Relaxed structures: HfTiSi4

Films of HfTiSi4 with (001) faces were cut to different thicknesses. Each has the bulk's composition, and bare surfaces. Indices refer to the conventional cell of the ordered crystal (C2/m). The in-plane lattice was held at the bulk's, and all atoms relaxed.

HfTiSi4 (C2/m), relaxed in PBE:
{"group": "C2/m", "cell": {"a": 14.098, "b": 3.619, "c": 7.247, "beta": 90.08}, "sites": [["Hf", "4i", 0.1036, 0, 0.1262], ["Si", "4i", 0.0562, 0.5, 0.8672], ["Si", "4i", 0.0583, 0.5, 0.3828], ["Si", "4i", 0.2475, 0.5, 0.6219], ["Si", "4i", 0.2478, 0, 0.8711], ["Ti", "4i", 0.1054, 0, 0.6235]]}

The (001) surface of HfTiSi4 (C2/m), 7.2 Å film, relaxed in PBE:
12
Lattice="3.6195 -0.0002 0 -1.8101 7.0483 0 0 0 18.4134" pbc="T T F"
Si 0.001 6.411 6.441
Hf 0.001 1.428 6.543
Si 1.811 3.582 6.567
Si 0.001 3.547 8.261
Ti 1.811 5.626 8.274
Si 1.811 0.81 8.359
Ti 0.001 1.411 10.139
Si 0.001 6.228 10.054
Si 1.811 3.491 10.153
Si 0.001 3.456 11.847
Hf 1.811 5.61 11.87
Si 1.811 0.627 11.972

The (001) surface of HfTiSi4 (C2/m), 14.5 Å film, relaxed in PBE:
24
Lattice="3.6195 -0.0002 0 -1.8101 7.0483 0 0 0 25.6534" pbc="T T F"
Si 0.002 6.396 6.437
Si 1.813 3.585 6.538
Hf 0.003 1.446 6.554
Si 0.003 3.566 8.243
Si 1.813 0.798 8.349
Ti 1.812 5.617 8.29
Si 0.003 6.211 10.047
Ti 0.003 1.471 10.11
Si 1.812 3.492 10.074
Si 1.813 0.775 11.86
Si 0.003 3.477 11.873
Hf 1.812 5.588 11.915
Hf 0.003 1.44 13.738
Si 1.812 3.551 13.78
Si 0.003 6.253 13.794
Ti 1.812 5.557 15.544
Si 1.813 0.816 15.607
Si 0.003 3.536 15.58
Si 0.003 6.229 17.304
Ti 0.003 1.41 17.363
Si 1.812 3.461 17.41
Si 0.003 3.443 19.115
Hf 1.812 5.582 19.099
Si 1.813 0.632 19.217

The (001) surface of HfTiSi4 (C2/m), 21.7 Å film, relaxed in PBE:
36
Lattice="3.6195 -0.0002 0 -1.8101 7.0483 0 0 0 32.8934" pbc="T T F"
Si 0.004 6.388 6.441
Si 1.814 3.576 6.532
Hf 0.005 1.444 6.555
Si 0.004 3.568 8.235
Ti 1.814 5.61 8.3
Si 1.814 0.794 8.351
Ti 0.004 1.472 10.115
Si 1.814 3.49 10.059
Si 0.004 6.212 10.053
Si 1.814 0.777 11.864
Si 0.004 3.479 11.863
Hf 1.814 5.582 11.922
Hf 0.004 1.445 13.744
Si 1.814 3.544 13.749
Si 0.004 6.248 13.793
Si 1.814 0.809 15.6
Si 0.004 3.545 15.558
Ti 1.814 5.55 15.555
Ti 0.004 1.467 17.339
Si 1.814 3.472 17.335
Si 0.004 6.208 17.293
Si 1.814 0.77 19.101
Si 0.004 3.473 19.145
Hf 1.814 5.572 19.149
Hf 0.004 1.435 20.971
Si 1.814 3.538 21.031
Si 0.004 6.241 21.029
Si 1.814 0.806 22.841
Si 0.004 3.528 22.835
Ti 1.814 5.546 22.778
Si 0.004 6.223 24.542
Ti 0.004 1.407 24.594
Si 1.814 3.449 24.658
Hf 1.813 5.574 26.338
Si 0.004 3.441 26.361
Si 1.814 0.629 26.453
